Orthorhombic VWBC from first principles

This crystal was built from MoC (P-6m2) by replacing Mo by V, then replacing 50% of the V by W in an ordered pattern, then making a 2 + 2 superlattice of C and B (010) planes ({0001} on the underlying hexagonal axes).

VASP relaxed the cell in r2SCAN, with PBE PAW potentials (B, C, V_sv, W_sv), a 520 eV cutoff, Gaussian smearing of 0.1 eV. A copy was also relaxed with PBEsol (GPAW) and the machine-learned potential PET-OMat-S.

Computing times, on virtual CPUs of a shared AMD EPYC server
Method | k-points | One run
r2SCAN (VASP) | 10×6×3 | not given
r2SCAN (GPAW) | 10×6×3 | 6.6 min on 8 CPUs
PBEsol (GPAW) | 10×6×3 | 2.3 min on 8 CPUs
r2SCAN-L (VASP) | 10×6×3 | not given
SCAN (VASP) | 10×6×3 | not given
PET-OMat-S | n/a | under 1 s on 1 CPU
One run is the wall time to compute the 16-atom cell from scratch, at fixed geometry with those k-points, plus any analysis of its bands, orbitals and charges, which differs between methods.

An atom moved by 1.3 Å as the cell relaxed, so its bonds may not be those that it was built with. A machine-learned potential finds that this structure, once disturbed, distorts and gains at least 86 meV per atom. The formation energy's elemental references include diamond-cubic C. The density of states is a broadened average over interpolated bands, and can be 20% or more from the value at the Fermi level itself.

Property | Method and value
Formation energy (eV/atom) | r2SCAN gives −0.219, PBEsol gives −0.212, PET-OMat-S gives −0.195
Volume per atom (Å³) | r2SCAN gives 10.37, PBEsol gives 10.20, PET-OMat-S gives 10.51
Density of states within 0.4 eV of E_F (states/eV per atom) | r2SCAN gives 0.44, PBEsol gives 0.49

It has no band gap in r2SCAN, and the states at the Fermi level are mainly V d and W d.

At 0 K, PET-OMat-S finds it unstable against strain.

The crystal is orthorhombic (Pmm2). Its primitive cell in POSCAR format:
VWBC
1.0
0.0001 -2.8861 0
-4.8906 -0.0002 0
0 0 -11.7553
B C V W
4 4 4 4
Direct
0 0.2888 0.8782
0.5 0.0953 0.6165
0.5 0.0953 0.8835
0 0.2888 0.6218
0 0.3029 0.3713
0.5 0.8036 0.1304
0.5 0.8036 0.3696
0 0.3029 0.1287
0 0.9718 0.0213
0 0.9718 0.4787
0.5 0.4718 0.25
0.5 0.4334 0.75
0.5 0.4707 0.0127
0.5 0.4707 0.4873
0 0.9702 0.25
0 0.9252 0.75